Relaxed structures from a DFT study of interstitial H in As2Te3 (C2/m)

They can include metastable forms and reference structures, such as a clean host or a free molecule. Learned potentials proposed many of the starting structures, and made any amorphous part.

A periodic cell (As20HTe30, charge -1), relaxed in HSE06:
51
Lattice="-0.8559 0 9.9521 7.3066 -10.0542 0.0239 7.3066 10.0542 0.0239" pbc="T T T"
Te 5.399 -6.047 0.208
Te 5.439 -1.986 0.297
Te 12.746 -0.054 0.321
Te 5.392 2.048 0.254
Te 5.39 5.968 0.251
As 2.944 -2.013 1.323
As 10.253 -0.031 1.344
As 10.221 -4.056 1.395
As 2.916 2.02 1.376
As 10.276 4.008 1.372
Te 7.63 -8.09 2.781
Te 7.625 -4.006 2.776
Te 7.641 0.063 2.895
Te 7.643 7.953 2.9
Te 7.686 4.004 2.959
Te 3.804 4.006 3.296
Te 3.954 -4.044 3.369
Te 11.098 -2.057 3.411
Te 3.796 0.015 3.387
Te 11.261 2.003 3.387
As 8.671 -6.045 4.221
As 1.349 -0.03 4.242
As 8.649 -2.01 4.259
As 8.823 2.015 4.354
As 8.822 5.995 4.357
H 6.312 -6.044 4.503
As 4.988 -6.046 5.313
As 5.033 -2.022 5.633
As 4.898 1.964 5.64
As 4.897 6.046 5.636
As 12.343 -0.017 5.654
Te 2.619 -2.024 6.618
Te 9.928 -0.015 6.638
Te 9.806 -4.026 6.683
Te 2.498 1.987 6.658
Te 9.502 4.005 6.922
Te 6.05 -8 6.966
Te 6.043 -4.095 6.969
Te 6.099 0.026 7.086
Te 5.901 4.008 7.108
Te 6.098 7.985 7.082
As 3.499 -4.157 8.36
As 10.814 2.116 8.383
As 3.431 4.007 8.417
As 3.669 -0.021 8.64
As 10.975 -2.017 8.66
Te 8.265 -6.047 9.743
Te 8.414 -1.989 9.7
Te 1.11 -0.054 9.684
Te 8.406 1.973 9.736
Te 8.398 6.037 9.736

A periodic cell (As20HTe30, net moment 1 μB), relaxed in DD-RSH-CAM:
51
Lattice="-0.8559 0 9.9521 7.3066 -10.0542 0.0239 7.3066 10.0542 0.0239" pbc="T T T"
Te 5.432 -6.053 0.377
Te 5.517 -1.969 0.359
Te 12.713 -0.003 0.422
Te 5.431 2.037 0.358
Te 5.318 6.059 0.457
As 10.072 -3.965 1.425
As 2.995 -2.033 1.41
As 2.939 1.968 1.396
As 10.232 4.033 1.42
As 10.216 0.023 1.465
Te 7.157 -3.645 2.409
Te 7.463 -8.226 2.644
Te 7.42 0.184 2.646
Te 7.481 4.071 2.694
Te 7.53 8.019 2.681
Te 3.667 -4.013 3.411
Te 3.701 -0.009 3.387
Te 10.952 2.024 3.447
Te 10.769 -2.001 3.463
Te 3.609 3.968 3.521
As 8.361 -6.102 3.931
As 8.219 -1.907 4.085
As 1.213 -0.072 4.179
As 8.448 2.089 4.205
As 8.482 6.04 4.212
H 8.372 -6.758 5.311
As 5.338 -6.054 5.786
As 5.331 -2.004 5.779
As 12.65 -0.005 5.814
As 5.329 2.06 5.769
As 5.317 6.046 5.774
Te 10.152 -4.003 6.632
Te 2.857 -1.997 6.603
Te 10.164 -0.011 6.631
Te 2.88 2.001 6.646
Te 10.182 4.034 6.641
Te 6.345 -4.037 7.249
Te 6.332 -8.075 7.294
Te 6.33 0.015 7.253
Te 6.327 4.061 7.273
Te 6.332 8.038 7.276
As 3.629 0.072 8.494
As 3.677 -4.067 8.569
As 10.929 -2.03 8.582
As 10.919 1.965 8.58
As 3.606 4.077 8.608
Te 8.398 -6.045 9.632
Te 8.435 -1.981 9.624
Te 1.149 0.007 9.592
Te 8.415 2.031 9.622
Te 8.474 6.035 9.638

A periodic cell (As20HTe30, atomic moments summing to 0.6 μB), relaxed in r2SCAN+rVV10:
51
Lattice="-0.8559 0 9.9521 7.3066 -10.0542 0.0239 7.3066 10.0542 0.0239" pbc="T T T"
Te 5.451 2.038 0.347
Te 5.44 -6.06 0.381
Te 5.529 -1.979 0.372
Te 12.717 -0.007 0.431
Te 5.333 6.074 0.447
As 10.079 -3.967 1.416
As 2.985 -2.03 1.415
As 2.951 1.975 1.388
As 10.231 4.021 1.423
As 10.206 0.029 1.452
Te 7.149 -3.675 2.409
Te 7.495 -8.165 2.701
Te 7.406 0.168 2.655
Te 7.481 4.076 2.715
Te 7.518 8.035 2.711
Te 3.668 -4.025 3.414
Te 3.715 -0.002 3.4
Te 10.948 2.018 3.445
Te 10.771 -1.998 3.466
Te 3.679 3.981 3.48
As 8.435 -6.051 3.971
As 8.215 -1.933 4.083
As 1.228 -0.053 4.2
As 8.446 2.076 4.214
As 8.489 6.05 4.234
H 8.512 -6.794 5.348
As 5.271 2.068 5.722
As 5.339 -6.055 5.761
As 5.304 -2.007 5.766
As 12.641 -0.008 5.804
As 5.283 6.051 5.751
Te 10.116 -4.007 6.619
Te 2.836 -2.007 6.615
Te 10.151 -0.006 6.619
Te 10.179 4.029 6.646
Te 2.847 1.974 6.682
Te 6.338 -4.049 7.23
Te 6.31 0.024 7.208
Te 6.304 4.059 7.227
Te 6.338 8.035 7.25
Te 6.323 -8.073 7.281
As 3.64 0.049 8.528
As 3.673 -4.059 8.576
As 10.939 -2.016 8.58
As 10.906 1.965 8.581
As 3.598 4.084 8.593
Te 8.38 -6.049 9.636
Te 8.435 -1.984 9.614
Te 1.134 -0.001 9.612
Te 8.389 2.032 9.607
Te 8.457 6.041 9.648
